Tetragonal Rh3Ni5 from first principles

The starting structure is a calculated one from the Alexandria database (agm003290618).

The geometry is from PBEsol (our DFT code, 420 eV cutoff) under symmetry constraints. Single-point runs followed with TM (VASP). Values from the hybrid HSE06 (our DFT code) and the machine-learned potential MACE-MPA-0 follow a separate relaxation.

Computing times, on virtual CPUs of a shared AMD EPYC server
Method | k-points | One run
PBEsol (our DFT code) | 10×10×10 | 4 min on 1 CPU
TM (VASP) | 10×10×10 | not given
r2SCAN (our DFT code) | 10×10×10 | 3 min on 1 CPU
HSE12s (our DFT code) | 8×8×8 | 2.2 min on 16 CPUs
HSE06 (our DFT code) | 8×8×8 | 2.3 min on 16 CPUs
MACE-MPA-0 | n/a | under 1 s on 1 CPU
PBEsol+DMFT (w2dynamics) | 10×10×10 | not given
One run is the wall time to compute the 8-atom cell from scratch, at fixed geometry with those k-points, plus any analysis of its bands, orbitals and charges, which differs between methods. DMFT's k-points and times are for primitive cells, which can have fewer atoms, and one run covers its bands and all the iterations of its loop.

HSE06 tends to make a metal's bands too wide and its moments too large, so a GGA is often nearer to measurement. TM is Tao and Mo's meta-GGA, which comes from an expansion of the density matrix. The density of states is a broadened average over interpolated bands, and can be 20% or more from the value at the Fermi level itself. Bulk Rh3Ni5 was computed with parallel spins. At its relaxed geometry under PBEsol, one antiparallel start ends within 15 meV per magnetic atom, so the true order is left open.

data_Rh3Ni5
_symmetry_space_group_name_H-M 'I-4m2'
_symmetry_Int_Tables_number 119
_cell_length_a 3.588
_cell_length_b 3.588
_cell_length_c 14.514
_cell_angle_alpha 90
_cell_angle_beta 90
_cell_angle_gamma 90
loop_
_atom_site_label
_atom_site_fract_x
_atom_site_fract_y
_atom_site_fract_z
Ni1 0 0 0
Ni2 0 0 0.2492
Ni3 0 0.5 0.1288
Rh1 0 0 0.5
Rh2 0.5 0 0.1274

Property | PBEsol | HSE06 | MACE-MPA-0 | TM
Formation energy (eV/atom) | 0.045 | n/a | 0.032 | n/a
Spin moment per atom (μB) | 0.49 | 1.01 | n/a | 0.59
Volume per atom (Å³) | 11.68 | n/a | 12.33 | n/a
Bulk modulus (GPa) | 242 | n/a | 217 | n/a
Density of states at E_F (states/eV per atom) | 1.67 | 0.36 | n/a | 1.48
Shear modulus (GPa) | 110 | n/a | 97 | n/a

It has no band gap in PBEsol, and the states at the Fermi level are mainly Ni d and Rh d. It has none in HSE06 either. Dynamical mean-field theory (PBEsol+DMFT in w2dynamics; U = 8.5 eV and J = 0.93 eV on Ni d; U = 4.5 eV and J = 0.67 eV on Rh d) describes the paramagnet at 600 K. Such results depend on U and J. The paramagnet is a Fermi liquid. It has a mass enhancement of 1.7 and no large unscreened d moment.

At 0 K, PBEsol finds no imaginary vibration at the zone centre. In PBEsol it is unstable against its elements.